Relaxed structures: Ti2C

In Ti2C, one C atom in 8 was replaced by B, N or Si. All runs used one cell of 24 atoms, in which the atoms and the lattice relaxed.

Ti2C (I41/amd), relaxed in r2SCAN:
{"group": "I4_1/amd", "origin": 2, "cell": {"a": 6.1, "c": 8.608}, "sites": [["C", "8c", 0, 0, 0], ["Ti", "16h", 0, 0.0128, 0.7561]]}

Ti2C (I41/amd), relaxed in HSE06:
{"group": "I4_1/amd", "origin": 2, "cell": {"a": 6.066, "c": 8.564}, "sites": [["C", "8c", 0, 0, 0], ["Ti", "16h", 0, 0.0134, 0.7564]]}

Ti2C (I41/amd), relaxed in HSE12s:
{"group": "I4_1/amd", "origin": 2, "cell": {"a": 6.054, "c": 8.546}, "sites": [["C", "8c", 0, 0, 0], ["Ti", "16h", 0, 0.0134, 0.7564]]}

B substituting for C in Ti2C (I41/amd), 1 in 8, relaxed in r2SCAN:
{"group": "P2/m", "cell": {"a": 6.126, "b": 6.105, "c": 8.655, "beta": 90.28}, "sites": [["B", "1a", 0, 0, 0], ["C", "1d", 0.5, 0, 0], ["C", "1f", 0, 0.5, 0.5], ["C", "1h", 0.5, 0.5, 0.5], ["C", "4o", 0.2522, 0.2501, 0.7486], ["Ti", "2m", 0.0152, 0, 0.7505], ["Ti", "2m", 0.489, 0, 0.757], ["Ti", "2n", 0.015, 0.5, 0.7437], ["Ti", "2n", 0.4882, 0.5, 0.7423], ["Ti", "4o", 0.2503, 0.2633, 0.5062], ["Ti", "4o", 0.2559, 0.2419, 0.9924]]}

B substituting for C in Ti2C (I41/amd), 1 in 8, relaxed in PBEsol:
{"group": "P2/m", "cell": {"a": 6.077, "b": 6.055, "c": 8.576, "beta": 90.29}, "sites": [["B", "1a", 0, 0, 0], ["C", "1d", 0.5, 0, 0], ["C", "1f", 0, 0.5, 0.5], ["C", "1h", 0.5, 0.5, 0.5], ["C", "4o", 0.2521, 0.2501, 0.7488], ["Ti", "2m", 0.0143, 0, 0.7496], ["Ti", "2m", 0.4897, 0, 0.7565], ["Ti", "2n", 0.0142, 0.5, 0.7443], ["Ti", "2n", 0.4889, 0.5, 0.7429], ["Ti", "4o", 0.2503, 0.2625, 0.5057], ["Ti", "4o", 0.2561, 0.243, 0.9931]]}

B substituting for C in Ti2C (I41/amd), 1 in 8, relaxed in HSE06:
{"group": "P2/m", "cell": {"a": 6.095, "b": 6.074, "c": 8.608, "beta": 90.29}, "sites": [["B", "1a", 0, 0, 0], ["C", "1d", 0.5, 0, 0], ["C", "1f", 0, 0.5, 0.5], ["C", "1h", 0.5, 0.5, 0.5], ["C", "4o", 0.2522, 0.2498, 0.7487], ["Ti", "2m", 0.0159, 0, 0.7508], ["Ti", "2m", 0.4886, 0, 0.7572], ["Ti", "2n", 0.0159, 0.5, 0.7433], ["Ti", "2n", 0.4873, 0.5, 0.7419], ["Ti", "4o", 0.2504, 0.2642, 0.5064], ["Ti", "4o", 0.2559, 0.2411, 0.9921]]}

B substituting for C in Ti2C (I41/amd), 1 in 8, relaxed in HSE12s:
{"group": "P2/m", "cell": {"a": 6.085, "b": 6.064, "c": 8.589, "beta": 90.29}, "sites": [["B", "1a", 0, 0, 0], ["C", "1d", 0.5, 0, 0], ["C", "1f", 0, 0.5, 0.5], ["C", "1h", 0.5, 0.5, 0.5], ["C", "4o", 0.2524, 0.2499, 0.7486], ["Ti", "2m", 0.0161, 0, 0.7506], ["Ti", "2m", 0.4886, 0, 0.7571], ["Ti", "2n", 0.0161, 0.5, 0.7433], ["Ti", "2n", 0.4874, 0.5, 0.7419], ["Ti", "4o", 0.2504, 0.2643, 0.5064], ["Ti", "4o", 0.256, 0.241, 0.9921]]}

N substituting for C in Ti2C (I41/amd), 1 in 8, relaxed in r2SCAN:
{"group": "P2/m", "cell": {"a": 6.078, "b": 6.089, "c": 8.591, "beta": 90.14}, "sites": [["C", "1a", 0, 0, 0], ["C", "1f", 0, 0.5, 0.5], ["C", "1h", 0.5, 0.5, 0.5], ["C", "4o", 0.2513, 0.2494, 0.7508], ["N", "1d", 0.5, 0, 0], ["Ti", "2m", 0.0126, 0, 0.7556], ["Ti", "2m", 0.4882, 0, 0.7587], ["Ti", "2n", 0.0134, 0.5, 0.7449], ["Ti", "2n", 0.4892, 0.5, 0.7443], ["Ti", "4o", 0.2503, 0.2625, 0.5064], ["Ti", "4o", 0.2518, 0.2358, 0.9943]]}

N substituting for C in Ti2C (I41/amd), 1 in 8, relaxed in HSE06:
{"group": "P2/m", "cell": {"a": 6.045, "b": 6.055, "c": 8.549, "beta": 90.13}, "sites": [["C", "1a", 0, 0, 0], ["C", "1f", 0, 0.5, 0.5], ["C", "1h", 0.5, 0.5, 0.5], ["C", "4o", 0.2512, 0.2494, 0.7507], ["N", "1d", 0.5, 0, 0], ["Ti", "2m", 0.0132, 0, 0.7561], ["Ti", "2m", 0.4874, 0, 0.7589], ["Ti", "2n", 0.0139, 0.5, 0.7444], ["Ti", "2n", 0.4885, 0.5, 0.7439], ["Ti", "4o", 0.2503, 0.2631, 0.5069], ["Ti", "4o", 0.2517, 0.2353, 0.9937]]}

N substituting for C in Ti2C (I41/amd), 1 in 8, relaxed in HSE12s:
{"group": "P2/m", "cell": {"a": 6.031, "b": 6.041, "c": 8.53, "beta": 90.14}, "sites": [["C", "1a", 0, 0, 0], ["C", "1f", 0, 0.5, 0.5], ["C", "1h", 0.5, 0.5, 0.5], ["C", "4o", 0.2513, 0.2493, 0.7508], ["N", "1d", 0.5, 0, 0], ["Ti", "2m", 0.0131, 0, 0.7561], ["Ti", "2m", 0.4876, 0, 0.759], ["Ti", "2n", 0.014, 0.5, 0.7445], ["Ti", "2n", 0.4886, 0.5, 0.744], ["Ti", "4o", 0.2503, 0.263, 0.5069], ["Ti", "4o", 0.2517, 0.2353, 0.9938]]}

Si substituting for C in Ti2C (I41/amd), 1 in 8, relaxed in r2SCAN:
{"group": "P2/m", "cell": {"a": 6.22, "b": 6.119, "c": 8.823, "beta": 91.58}, "sites": [["C", "1d", 0.5, 0, 0], ["C", "1f", 0, 0.5, 0.5], ["C", "1h", 0.5, 0.5, 0.5], ["C", "4o", 0.2609, 0.2496, 0.7429], ["Si", "1a", 0, 0, 0], ["Ti", "2m", 0.028, 0, 0.73], ["Ti", "2m", 0.4979, 0, 0.758], ["Ti", "2n", 0.023, 0.5, 0.7402], ["Ti", "2n", 0.4926, 0.5, 0.7371], ["Ti", "4o", 0.2519, 0.2646, 0.5064], ["Ti", "4o", 0.2796, 0.2578, 0.9831]]}

Si substituting for C in Ti2C (I41/amd), 1 in 8, relaxed in PBEsol:
{"group": "P2/m", "cell": {"a": 6.173, "b": 6.071, "c": 8.732, "beta": 91.55}, "sites": [["C", "1d", 0.5, 0, 0], ["C", "1f", 0, 0.5, 0.5], ["C", "1h", 0.5, 0.5, 0.5], ["C", "4o", 0.2609, 0.2498, 0.7433], ["Si", "1a", 0, 0, 0], ["Ti", "2m", 0.0275, 0, 0.7287], ["Ti", "2m", 0.4981, 0, 0.7576], ["Ti", "2n", 0.0225, 0.5, 0.7413], ["Ti", "2n", 0.4935, 0.5, 0.7376], ["Ti", "4o", 0.2519, 0.264, 0.5057], ["Ti", "4o", 0.2799, 0.259, 0.984]]}

Si substituting for C in Ti2C (I41/amd), 1 in 8, relaxed in HSE06:
{"group": "P2/m", "cell": {"a": 6.19, "b": 6.084, "c": 8.783, "beta": 91.64}, "sites": [["C", "1d", 0.5, 0, 0], ["C", "1f", 0, 0.5, 0.5], ["C", "1h", 0.5, 0.5, 0.5], ["C", "4o", 0.2614, 0.2495, 0.7429], ["Si", "1a", 0, 0, 0], ["Ti", "2m", 0.0291, 0, 0.7303], ["Ti", "2m", 0.4982, 0, 0.7581], ["Ti", "2n", 0.0239, 0.5, 0.7396], ["Ti", "2n", 0.4923, 0.5, 0.7367], ["Ti", "4o", 0.2522, 0.2651, 0.507], ["Ti", "4o", 0.28, 0.2568, 0.9824]]}

Si substituting for C in Ti2C (I41/amd), 1 in 8, relaxed in HSE12s:
{"group": "P2/m", "cell": {"a": 6.176, "b": 6.072, "c": 8.77, "beta": 91.65}, "sites": [["C", "1d", 0.5, 0, 0], ["C", "1f", 0, 0.5, 0.5], ["C", "1h", 0.5, 0.5, 0.5], ["C", "4o", 0.2614, 0.2494, 0.7428], ["Si", "1a", 0, 0, 0], ["Ti", "2m", 0.0287, 0, 0.7304], ["Ti", "2m", 0.4983, 0, 0.7582], ["Ti", "2n", 0.0238, 0.5, 0.7396], ["Ti", "2n", 0.4924, 0.5, 0.7367], ["Ti", "4o", 0.2522, 0.2651, 0.507], ["Ti", "4o", 0.2798, 0.2569, 0.9823]]}
